Relaxed structures: NaAgO

One point defect at a time was put into NaAgO: Na vacancy; Ag interstitial. The perfect cell has 24 atoms. Its lattice was held, and the atoms relaxed.

NaAgO (Cmme), relaxed in vdW-DF3-opt2 (Quantum ESPRESSO):
{"group": "Cmme", "cell": {"a": 5.674, "b": 6.175, "c": 5.317}, "sites": [["Ag", "4f", 0.25, 0.25, 0.5], ["Na", "4a", 0.25, 0, 0], ["O", "4g", 0, 0.25, 0.7952]]}

NaAgO (Cmme), relaxed in LDA (CP2K):
{"group": "Cmme", "cell": {"a": 5.572, "b": 6.026, "c": 5.172}, "sites": [["Ag", "4f", 0.25, 0.25, 0.5], ["Na", "4a", 0.25, 0, 0], ["O", "4g", 0, 0.25, 0.797]]}

A neutral Na vacancy in NaAgO (Cmme), 24-atom cell, relaxed in r2SCAN (our DFT code):
{"group": "F222", "cell": {"a": 10.631, "b": 11.278, "c": 12.23}, "sites": [["Ag", "8g", 0, 0, 0.1167], ["Ag", "8g", 0, 0, 0.3694], ["Ag", "16k", 0.0029, 0.2483, 0.3737], ["Na", "4d", 0.25, 0.25, 0.75], ["Na", "8e", 0.2442, 0, 0.5], ["Na", "8h", 0.25, 0.25, 0.0013], ["Na", "8i", 0.25, 0.0338, 0.25], ["O", "16k", 0.1416, 0.1235, 0.1126], ["O", "16k", 0.1445, 0.1236, 0.6285]]}

A neutral Na vacancy in NaAgO (Cmme), 24-atom cell, relaxed in PBEsol (our DFT code):
{"group": "F222", "cell": {"a": 10.578, "b": 11.226, "c": 12.288}, "sites": [["Ag", "8g", 0, 0, 0.1163], ["Ag", "8g", 0, 0, 0.3691], ["Ag", "16k", 0.0025, 0.2482, 0.3739], ["Na", "4d", 0.25, 0.25, 0.75], ["Na", "8e", 0.2441, 0, 0.5], ["Na", "8h", 0.25, 0.25, 0.001], ["Na", "8i", 0.25, 0.0377, 0.25], ["O", "16k", 0.1401, 0.1241, 0.1127], ["O", "16k", 0.143, 0.1236, 0.6287]]}

A neutral Na vacancy in NaAgO (Cmme), 24-atom cell, relaxed in vdW-DF3-opt2 (Quantum ESPRESSO):
{"group": "F222", "cell": {"a": 10.635, "b": 11.347, "c": 12.35}, "sites": [["Ag", "8g", 0, 0, 0.1165], ["Ag", "8g", 0, 0, 0.369], ["Ag", "16k", 0.0031, 0.2481, 0.3734], ["Na", "4d", 0.25, 0.25, 0.75], ["Na", "8e", 0.2436, 0, 0.5], ["Na", "8h", 0.25, 0.25, 0.0007], ["Na", "8i", 0.25, 0.0347, 0.25], ["O", "16k", 0.1419, 0.1238, 0.1128], ["O", "16k", 0.1446, 0.1236, 0.6289]]}

A neutral Na vacancy in NaAgO (Cmme), 24-atom cell, relaxed in LDA (CP2K):
{"group": "F222", "cell": {"a": 10.344, "b": 11.144, "c": 12.052}, "sites": [["Ag", "8g", 0, 0, 0.1167], ["Ag", "8g", 0, 0, 0.368], ["Ag", "16k", 0.0029, 0.248, 0.373], ["Na", "4d", 0.25, 0.25, 0.75], ["Na", "8e", 0.2424, 0, 0.5], ["Na", "8h", 0.25, 0.25, 0.0014], ["Na", "8i", 0.25, 0.0322, 0.25], ["O", "16k", 0.143, 0.1238, 0.1133], ["O", "16k", 0.146, 0.1236, 0.6293]]}

A neutral Ag interstitial in NaAgO (Cmme), 24-atom cell, relaxed in r2SCAN (our DFT code):
{"group": "C2/m", "cell": {"a": 10.631, "b": 11.278, "c": 8.102, "beta": 131.0}, "sites": [["Ag", "2d", 0, 0.5, 0.5], ["Ag", "8j", 0.1124, 0.1203, 0.7248], ["Ag", "8j", 0.1648, 0.354, 0.8324], ["Na", "4g", 0, 0.1264, 0], ["Na", "4g", 0, 0.3794, 0], ["Na", "8j", 0.2417, 0.3721, 0.5011], ["O", "4i", 0.01, 0.5, 0.2389], ["O", "4i", 0.0353, 0, 0.2614], ["O", "8j", 0.2195, 0.2605, 0.249]]}

A neutral Ag interstitial in NaAgO (Cmme), 24-atom cell, relaxed in PBEsol (our DFT code):
{"group": "C2/m", "cell": {"a": 10.578, "b": 11.226, "c": 8.107, "beta": 130.72}, "sites": [["Ag", "2d", 0, 0.5, 0.5], ["Ag", "8j", 0.1125, 0.1206, 0.7252], ["Ag", "8j", 0.1664, 0.3549, 0.8327], ["Na", "4g", 0, 0.1261, 0], ["Na", "4g", 0, 0.3789, 0], ["Na", "8j", 0.2412, 0.372, 0.5008], ["O", "4i", 0.0062, 0.5, 0.2366], ["O", "4i", 0.0341, 0, 0.2628], ["O", "8j", 0.221, 0.2608, 0.249]]}

A neutral Ag interstitial in NaAgO (Cmme), 24-atom cell, relaxed in vdW-DF3-opt2 (Quantum ESPRESSO):
{"group": "C2/m", "cell": {"a": 10.635, "b": 11.347, "c": 8.149, "beta": 130.73}, "sites": [["Ag", "2d", 0, 0.5, 0.5], ["Ag", "8j", 0.1125, 0.1204, 0.7252], ["Ag", "8j", 0.165, 0.3543, 0.8318], ["Na", "4g", 0, 0.126, 0], ["Na", "4g", 0, 0.3789, 0], ["Na", "8j", 0.2413, 0.3722, 0.5009], ["O", "4i", 0.0089, 0.5, 0.2373], ["O", "4i", 0.0354, 0, 0.2617], ["O", "8j", 0.2195, 0.2604, 0.2492]]}

A neutral Ag interstitial in NaAgO (Cmme), 24-atom cell, relaxed in LDA (CP2K):
{"group": "C2/m", "cell": {"a": 10.344, "b": 11.144, "c": 7.941, "beta": 130.64}, "sites": [["Ag", "2d", 0, 0.5, 0.5], ["Ag", "8j", 0.1113, 0.1203, 0.7237], ["Ag", "8j", 0.1659, 0.3536, 0.8339], ["Na", "4g", 0, 0.1257, 0], ["Na", "4g", 0, 0.3787, 0], ["Na", "8j", 0.2394, 0.372, 0.5006], ["O", "4i", 0.0081, 0.5, 0.2357], ["O", "4i", 0.0375, 0, 0.2627], ["O", "8j", 0.2192, 0.2607, 0.2501]]}
